Relaxed structures: In2SnTe

In In2SnTe, every In atom was replaced by Sc or Lu. Each began in the structure of In2SnTe, and the atoms and the lattice relaxed within its symmetry.

Sc2SnTe (I-42d), unstable to distortion according to a learned potential, relaxed in PBEsol:
{"group": "I-42d", "cell": {"a": 6.334, "c": 13.757}, "sites": [["Sc", "8d", 0.2378, 0.75, 0.125], ["Sn", "4a", 0, 0, 0], ["Te", "4b", 0, 0, 0.5]]}

Lu2SnTe (I-42d), unstable to distortion according to a learned potential, relaxed in PBEsol:
{"group": "I-42d", "cell": {"a": 6.544, "c": 14.277}, "sites": [["Lu", "8d", 0.2362, 0.75, 0.125], ["Sn", "4a", 0, 0, 0], ["Te", "4b", 0, 0, 0.5]]}

Lu2SnTe (I-42d), held on the lattice of In2SnTe, relaxed in r2SCAN:
{"group": "I-42d", "cell": {"a": 6.606, "c": 13.397}, "sites": [["Lu", "8d", 0.2358, 0.75, 0.125], ["Sn", "4a", 0, 0, 0], ["Te", "4b", 0, 0, 0.5]]}

Lu2SnTe (I-42d), held on the lattice of In2SnTe, relaxed in PBEsol:
{"group": "I-42d", "cell": {"a": 6.57, "c": 13.293}, "sites": [["Lu", "8d", 0.2373, 0.75, 0.125], ["Sn", "4a", 0, 0, 0], ["Te", "4b", 0, 0, 0.5]]}
